Relaxed structures: InGaAl2O6

One point defect at a time was put into InGaAl2O6: O vacancy (3-fold site); In-on-Al antisite (site 1 of 2); Al interstitial. The perfect cell has 40 atoms. Its lattice was held, and the atoms relaxed.

A neutral O vacancy (3-fold site) in InGaAl2O6 (R3), 40-atom cell, relaxed in PBE (VASP):
39
Lattice="0 -5.8357 -4.5789 5.0539 -2.9179 4.5789 -5.0539 -2.9179 4.5789" pbc="T T T"
Al 0.018 -5.809 -2.438
O 0.602 -7.175 -1.256
O -1.499 -5.65 -1.288
O 0.961 -4.611 -1.348
In -2.452 -7.313 -0.5
In 2.474 -7.239 -0.406
In 0.003 -3.04 -0.418
Ga -0.147 -5.575 0.756
O -3.3 -8.653 1.158
O 1.705 -8.672 1.204
O -0.946 -7.334 1.212
O 4.111 -7.307 1.207
O -3.261 -5.882 1.176
O 1.587 -2.974 1.235
O -0.743 -1.602 1.21
O 1.771 -5.922 1.269
Al 0.011 -8.765 2.092
Al 2.544 -4.399 2.123
Al -2.684 -4.4 2.172
Al -2.487 -7.305 2.423
Al 2.517 -7.295 2.472
Al 0.082 -2.831 2.522
O -1.593 -3.237 3.199
O -1.935 -5.74 3.338
O 1.02 -4.214 3.326
O 0.61 -10.132 3.357
O -1.456 -8.58 3.359
O 0.881 -7.564 3.353
O 3.101 -5.753 3.416
O -4.049 -4.226 3.409
O 3.385 -3.176 3.39
In 0.001 -5.842 4.173
Ga 0.015 -8.775 4.934
Ga -2.551 -4.408 4.995
Ga 2.564 -4.379 4.97
O -0.8 -7.204 5.831
O 1.572 -5.868 5.817
O -0.787 -4.467 5.803
Al -0.038 -5.838 7.098

A neutral In-on-Al antisite (site 1 of 2) in InGaAl2O6 (R3), 40-atom cell, relaxed in PBE (VASP):
{"group": "R3", "cell": {"a": 10.108, "c": 13.737}, "sites": [["Al", "3a", 0, 0, 0.8474], ["Al", "9b", 0.1663, 0.3342, 0.4854], ["Al", "9b", 0.1688, 0.8283, 0.1806], ["Ga", "3a", 0, 0, 0.3613], ["Ga", "9b", 0.0074, 0.5028, 0.3582], ["In", "3a", 0, 0, 0.1393], ["In", "3a", 0, 0, 0.6348], ["In", "9b", 0.1674, 0.8307, 0.9663], ["O", "9b", 0.0005, 0.3438, 0.7582], ["O", "9b", 0.012, 0.1979, 0.5796], ["O", "9b", 0.0126, 0.7006, 0.5783], ["O", "9b", 0.0132, 0.8141, 0.0858], ["O", "9b", 0.0306, 0.1679, 0.2517], ["O", "9b", 0.1565, 0.1515, 0.7565], ["O", "9b", 0.1672, 0.6741, 0.0916], ["O", "9b", 0.1761, 0.0301, 0.9136]]}

A neutral Al interstitial in InGaAl2O6 (R3), 40-atom cell, spin-polarized, relaxed in PBE (VASP):
{"group": "R3", "cell": {"a": 10.108, "c": 13.737}, "sites": [["Al", "3a", 0, 0, 0.176], ["Al", "3a", 0, 0, 0.8182], ["Al", "3a", 0, 0, 0.9949], ["Al", "9b", 0.1683, 0.3396, 0.1837], ["Al", "9b", 0.1706, 0.8278, 0.4886], ["Ga", "3a", 0, 0, 0.4262], ["Ga", "9b", 0.0091, 0.5025, 0.3626], ["In", "3a", 0, 0, 0.6121], ["In", "9b", 0.173, 0.3543, 0.9662], ["O", "9b", 0.014, 0.6507, 0.2463], ["O", "9b", 0.0146, 0.3388, 0.0906], ["O", "9b", 0.0194, 0.227, 0.5842], ["O", "9b", 0.0395, 0.1665, 0.2438], ["O", "9b", 0.1417, 0.6793, 0.0914], ["O", "9b", 0.1515, 0.0109, 0.9078], ["O", "9b", 0.1521, 0.1483, 0.0776], ["O", "9b", 0.1604, 0.1506, 0.7492]]}
